Relaxed structures: Mn

In pure Mn, one Mn atom in 29 (site 1 of 4) was replaced by V, Co or Cu. All runs used one cell of 29 atoms, in which the atoms and the lattice relaxed.

Mn (I-43m), spin-polarized, relaxed in PBEsol (doubtful):
{"group": "I-43m", "cell": {"a": 8.486}, "sites": [["Mn", "2a", 0, 0, 0], ["Mn", "8c", 0.1825, 0.1825, 0.8175], ["Mn", "24g", 0.0359, 0.3565, 0.3565], ["Mn", "24g", 0.0887, 0.0887, 0.2825]]}

V substituting for Mn (site 1 of 4) in Mn (I-43m), 1 in 29, spin-polarized, relaxed in PBEsol:
{"group": "I-43m", "cell": {"a": 8.488}, "sites": [["Mn", "8c", 0.184, 0.184, 0.816], ["Mn", "24g", 0.0368, 0.3566, 0.3566], ["Mn", "24g", 0.0888, 0.0888, 0.2828], ["V", "2a", 0, 0, 0]]}

V substituting for Mn (site 1 of 4) in Mn (I-43m), 1 in 29, spin-polarized, relaxed in r2SCAN (doubtful):
{"group": "I-43m", "cell": {"a": 9.192}, "sites": [["Mn", "8c", 0.1764, 0.1764, 0.8236], ["Mn", "24g", 0.0338, 0.3539, 0.3539], ["Mn", "24g", 0.0896, 0.0896, 0.283], ["V", "2a", 0, 0, 0]]}

Co substituting for Mn (site 1 of 4) in Mn (I-43m), 1 in 29, spin-polarized, relaxed in PBEsol:
{"group": "I-43m", "cell": {"a": 8.477}, "sites": [["Co", "2a", 0, 0, 0], ["Mn", "8c", 0.1813, 0.1813, 0.8187], ["Mn", "24g", 0.0355, 0.3567, 0.3567], ["Mn", "24g", 0.0888, 0.0888, 0.2823]]}

Co substituting for Mn (site 1 of 4) in Mn (I-43m), 1 in 29, spin-polarized, relaxed in r2SCAN (doubtful):
{"group": "I-43m", "cell": {"a": 9.134}, "sites": [["Co", "2a", 0, 0, 0], ["Mn", "8c", 0.1708, 0.1708, 0.8292], ["Mn", "24g", 0.034, 0.3542, 0.3542], ["Mn", "24g", 0.0899, 0.0899, 0.282]]}

Cu substituting for Mn (site 1 of 4) in Mn (I-43m), 1 in 29, spin-polarized, relaxed in PBEsol:
{"group": "I-43m", "cell": {"a": 8.498}, "sites": [["Cu", "2a", 0, 0, 0], ["Mn", "8c", 0.1822, 0.1822, 0.8178], ["Mn", "24g", 0.0335, 0.3568, 0.3568], ["Mn", "24g", 0.0886, 0.0886, 0.2832]]}

Cu substituting for Mn (site 1 of 4) in Mn (I-43m), 1 in 29, spin-polarized, relaxed in r2SCAN (doubtful):
{"group": "I-43m", "cell": {"a": 9.244}, "sites": [["Cu", "2a", 0, 0, 0], ["Mn", "8c", 0.1705, 0.1705, 0.8295], ["Mn", "24g", 0.0362, 0.3549, 0.3549], ["Mn", "24g", 0.0919, 0.0919, 0.2861]]}
